Relaxed structures: Li2AgAl

In Li2AgAl, every Ag atom was replaced by Pd or Pt. Each began in the structure of Li2AgAl, and the atoms and the lattice relaxed within its symmetry.

Li2AgAl (F-43m), relaxed in r2SCAN (our DFT code):
{"group": "F-43m", "cell": {"a": 6.273}, "sites": [["Ag", "4b", 0, 0, 0.5], ["Al", "4d", 0.25, 0.25, 0.75], ["Li", "4a", 0, 0, 0], ["Li", "4c", 0.25, 0.25, 0.25]]}

Li2AgAl (F-43m), relaxed in optPBE-vdW (VASP):
{"group": "F-43m", "cell": {"a": 6.325}, "sites": [["Ag", "4b", 0, 0, 0.5], ["Al", "4d", 0.25, 0.25, 0.75], ["Li", "4a", 0, 0, 0], ["Li", "4c", 0.25, 0.25, 0.25]]}

Li2AgAl (F-43m), relaxed in BLYP (VASP):
{"group": "F-43m", "cell": {"a": 6.399}, "sites": [["Ag", "4b", 0, 0, 0.5], ["Al", "4d", 0.25, 0.25, 0.75], ["Li", "4a", 0, 0, 0], ["Li", "4c", 0.25, 0.25, 0.25]]}

Li2AgAl (F-43m), relaxed in r2SCAN+SOC (our DFT code):
{"group": "F-43m", "cell": {"a": 6.271}, "sites": [["Ag", "4b", 0, 0, 0.5], ["Al", "4d", 0.25, 0.25, 0.75], ["Li", "4a", 0, 0, 0], ["Li", "4c", 0.25, 0.25, 0.25]]}

Li2AgAl (F-43m), relaxed in HSE06 (our DFT code):
{"group": "F-43m", "cell": {"a": 6.296}, "sites": [["Ag", "4b", 0, 0, 0.5], ["Al", "4d", 0.25, 0.25, 0.75], ["Li", "4a", 0, 0, 0], ["Li", "4c", 0.25, 0.25, 0.25]]}

Li2PdAl (F-43m), relaxed in r2SCAN (our DFT code):
{"group": "F-43m", "cell": {"a": 6.066}, "sites": [["Al", "4d", 0.25, 0.25, 0.75], ["Li", "4a", 0, 0, 0], ["Li", "4c", 0.25, 0.25, 0.25], ["Pd", "4b", 0, 0, 0.5]]}

Li2PdAl (F-43m), relaxed in optPBE-vdW (VASP):
{"group": "F-43m", "cell": {"a": 6.116}, "sites": [["Al", "4d", 0.25, 0.25, 0.75], ["Li", "4a", 0, 0, 0], ["Li", "4c", 0.25, 0.25, 0.25], ["Pd", "4b", 0, 0, 0.5]]}

Li2PdAl (F-43m), relaxed in BLYP (VASP):
{"group": "F-43m", "cell": {"a": 6.177}, "sites": [["Al", "4d", 0.25, 0.25, 0.75], ["Li", "4a", 0, 0, 0], ["Li", "4c", 0.25, 0.25, 0.25], ["Pd", "4b", 0, 0, 0.5]]}

Li2PdAl (F-43m), relaxed in r2SCAN+SOC (our DFT code):
{"group": "F-43m", "cell": {"a": 6.065}, "sites": [["Al", "4d", 0.25, 0.25, 0.75], ["Li", "4a", 0, 0, 0], ["Li", "4c", 0.25, 0.25, 0.25], ["Pd", "4b", 0, 0, 0.5]]}

Li2PdAl (F-43m), relaxed in HSE06 (our DFT code):
{"group": "F-43m", "cell": {"a": 6.073}, "sites": [["Al", "4d", 0.25, 0.25, 0.75], ["Li", "4a", 0, 0, 0], ["Li", "4c", 0.25, 0.25, 0.25], ["Pd", "4b", 0, 0, 0.5]]}

Li2PtAl (F-43m), relaxed in optPBE-vdW (VASP):
{"group": "F-43m", "cell": {"a": 6.063}, "sites": [["Al", "4d", 0.25, 0.25, 0.75], ["Li", "4a", 0, 0, 0], ["Li", "4c", 0.25, 0.25, 0.25], ["Pt", "4b", 0, 0, 0.5]]}

Li2PtAl (F-43m), relaxed in BLYP (VASP):
{"group": "F-43m", "cell": {"a": 6.127}, "sites": [["Al", "4d", 0.25, 0.25, 0.75], ["Li", "4a", 0, 0, 0], ["Li", "4c", 0.25, 0.25, 0.25], ["Pt", "4b", 0, 0, 0.5]]}

Li2PtAl (F-43m), relaxed in HSE06 (our DFT code):
{"group": "F-43m", "cell": {"a": 6.014}, "sites": [["Al", "4d", 0.25, 0.25, 0.75], ["Li", "4a", 0, 0, 0], ["Li", "4c", 0.25, 0.25, 0.25], ["Pt", "4b", 0, 0, 0.5]]}

Li2PtAl (F-43m), relaxed in rev-vdW-DF2 (CP2K):
{"group": "F-43m", "cell": {"a": 6.033}, "sites": [["Al", "4d", 0.25, 0.25, 0.75], ["Li", "4a", 0, 0, 0], ["Li", "4c", 0.25, 0.25, 0.25], ["Pt", "4b", 0, 0, 0.5]]}

Li2PdAl (F-43m), held on the lattice of Li2AgAl, relaxed in r2SCAN (our DFT code):
{"group": "F-43m", "cell": {"a": 6.273}, "sites": [["Al", "4d", 0.25, 0.25, 0.75], ["Li", "4a", 0, 0, 0], ["Li", "4c", 0.25, 0.25, 0.25], ["Pd", "4b", 0, 0, 0.5]]}

Li2PdAl (F-43m), held on the lattice of Li2AgAl, relaxed in optPBE-vdW (VASP):
{"group": "F-43m", "cell": {"a": 6.325}, "sites": [["Al", "4d", 0.25, 0.25, 0.75], ["Li", "4a", 0, 0, 0], ["Li", "4c", 0.25, 0.25, 0.25], ["Pd", "4b", 0, 0, 0.5]]}

Li2PdAl (F-43m), held on the lattice of Li2AgAl, relaxed in BLYP (VASP):
{"group": "F-43m", "cell": {"a": 6.398}, "sites": [["Al", "4d", 0.25, 0.25, 0.75], ["Li", "4a", 0, 0, 0], ["Li", "4c", 0.25, 0.25, 0.25], ["Pd", "4b", 0, 0, 0.5]]}

Li2PdAl (F-43m), held on the lattice of Li2AgAl, relaxed in r2SCAN+SOC (our DFT code):
{"group": "F-43m", "cell": {"a": 6.271}, "sites": [["Al", "4d", 0.25, 0.25, 0.75], ["Li", "4a", 0, 0, 0], ["Li", "4c", 0.25, 0.25, 0.25], ["Pd", "4b", 0, 0, 0.5]]}

Li2PdAl (F-43m), held on the lattice of Li2AgAl, relaxed in HSE06 (our DFT code):
{"group": "F-43m", "cell": {"a": 6.296}, "sites": [["Al", "4d", 0.25, 0.25, 0.75], ["Li", "4a", 0, 0, 0], ["Li", "4c", 0.25, 0.25, 0.25], ["Pd", "4b", 0, 0, 0.5]]}

Li2PdAl (F-43m), held on the lattice of Li2AgAl, relaxed in rev-vdW-DF2 (CP2K):
{"group": "F-43m", "cell": {"a": 6.3}, "sites": [["Al", "4d", 0.25, 0.25, 0.75], ["Li", "4a", 0, 0, 0], ["Li", "4c", 0.25, 0.25, 0.25], ["Pd", "4b", 0, 0, 0.5]]}
